Relaxed structures: Ba2SrMg

One point defect at a time was put into Ba2SrMg: Ba vacancy (13-fold site); Ba vacancy (12-fold site). The perfect cell has 32 atoms. Its lattice was held, and the atoms relaxed.

Ba2SrMg (P4mm), relaxed in mBEEF (VASP):
{"group": "P4mm", "cell": {"a": 4.337, "c": 11.2}, "sites": [["Ba", "1a", 0, 0, 0.0071], ["Ba", "1b", 0.5, 0.5, 0.6789], ["Mg", "1b", 0.5, 0.5, 0.204], ["Sr", "1a", 0, 0, 0.3786]]}

A neutral Ba vacancy (13-fold site) in Ba2SrMg (P4mm), 32-atom cell, relaxed in r2SCAN (our DFT code):
{"group": "I4mm", "cell": {"a": 12.239, "c": 22.279}, "sites": [["Ba", "2a", 0, 0, 0.4998], ["Ba", "4b", 0, 0.5, 0.4963], ["Ba", "8c", 0.2437, 0.2437, 0.9976], ["Ba", "8d", 0, 0.2508, 0.162], ["Ba", "8d", 0, 0.2529, 0.6583], ["Mg", "8d", 0, 0.241, 0.8956], ["Mg", "8d", 0, 0.2457, 0.4004], ["Sr", "2a", 0, 0, 0.3096], ["Sr", "2a", 0, 0, 0.8035], ["Sr", "4b", 0, 0.5, 0.3128], ["Sr", "8c", 0.2482, 0.2482, 0.3093]]}

A neutral Ba vacancy (13-fold site) in Ba2SrMg (P4mm), 32-atom cell, relaxed in PBEsol (our DFT code):
{"group": "I4mm", "cell": {"a": 12.015, "c": 21.011}, "sites": [["Ba", "2a", 0, 0, 0.5016], ["Ba", "4b", 0, 0.5, 0.4993], ["Ba", "8c", 0.2475, 0.2475, 0.0007], ["Ba", "8d", 0, 0.25, 0.1588], ["Ba", "8d", 0, 0.2529, 0.657], ["Mg", "8d", 0, 0.238, 0.8992], ["Mg", "8d", 0, 0.2459, 0.401], ["Sr", "2a", 0, 0, 0.3073], ["Sr", "2a", 0, 0, 0.8006], ["Sr", "4b", 0, 0.5, 0.3108], ["Sr", "8c", 0.2492, 0.2492, 0.307]]}

A neutral Ba vacancy (13-fold site) in Ba2SrMg (P4mm), 32-atom cell, relaxed in mBEEF (VASP):
{"group": "I4mm", "cell": {"a": 12.267, "c": 22.4}, "sites": [["Ba", "2a", 0, 0, 0.4979], ["Ba", "4b", 0, 0.5, 0.4957], ["Ba", "8c", 0.2429, 0.2429, 0.9961], ["Ba", "8d", 0, 0.2511, 0.1625], ["Ba", "8d", 0, 0.2522, 0.6585], ["Mg", "8d", 0, 0.2461, 0.8946], ["Mg", "8d", 0, 0.2464, 0.4008], ["Sr", "2a", 0, 0, 0.3109], ["Sr", "2a", 0, 0, 0.8076], ["Sr", "4b", 0, 0.5, 0.3128], ["Sr", "8c", 0.2479, 0.2479, 0.3101]]}

A neutral Ba vacancy (12-fold site) in Ba2SrMg (P4mm), 32-atom cell, relaxed in r2SCAN (our DFT code):
{"group": "I4mm", "cell": {"a": 12.239, "c": 22.279}, "sites": [["Ba", "2a", 0, 0, 0.6603], ["Ba", "4b", 0, 0.5, 0.1603], ["Ba", "8c", 0.2243, 0.2243, 0.16], ["Ba", "8d", 0, 0.2467, 0.9932], ["Ba", "8d", 0, 0.2537, 0.5025], ["Mg", "2a", 0, 0, 0.4064], ["Mg", "2a", 0, 0, 0.8903], ["Mg", "4b", 0, 0.5, 0.3983], ["Mg", "8c", 0.2495, 0.2495, 0.8978], ["Sr", "8d", 0, 0.2478, 0.3143], ["Sr", "8d", 0, 0.2536, 0.8052]]}

A neutral Ba vacancy (12-fold site) in Ba2SrMg (P4mm), 32-atom cell, relaxed in PBEsol (our DFT code):
{"group": "I4mm", "cell": {"a": 12.015, "c": 21.011}, "sites": [["Ba", "2a", 0, 0, 0.6594], ["Ba", "4b", 0, 0.5, 0.1584], ["Ba", "8c", 0.2311, 0.2311, 0.1586], ["Ba", "8d", 0, 0.2465, 0.9967], ["Ba", "8d", 0, 0.2533, 0.5046], ["Mg", "2a", 0, 0, 0.407], ["Mg", "2a", 0, 0, 0.8906], ["Mg", "4b", 0, 0.5, 0.3998], ["Mg", "8c", 0.2498, 0.2498, 0.8988], ["Sr", "8d", 0, 0.2476, 0.3111], ["Sr", "8d", 0, 0.2542, 0.8034]]}

A neutral Ba vacancy (12-fold site) in Ba2SrMg (P4mm), 32-atom cell, relaxed in mBEEF (VASP):
{"group": "I4mm", "cell": {"a": 12.267, "c": 22.4}, "sites": [["Ba", "2a", 0, 0, 0.6602], ["Ba", "4b", 0, 0.5, 0.1601], ["Ba", "8c", 0.2249, 0.2249, 0.1602], ["Ba", "8d", 0, 0.2469, 0.9917], ["Ba", "8d", 0, 0.2533, 0.5012], ["Mg", "2a", 0, 0, 0.4078], ["Mg", "2a", 0, 0, 0.8902], ["Mg", "4b", 0, 0.5, 0.399], ["Mg", "8c", 0.2496, 0.2496, 0.8981], ["Sr", "8d", 0, 0.2483, 0.3153], ["Sr", "8d", 0, 0.2526, 0.806]]}
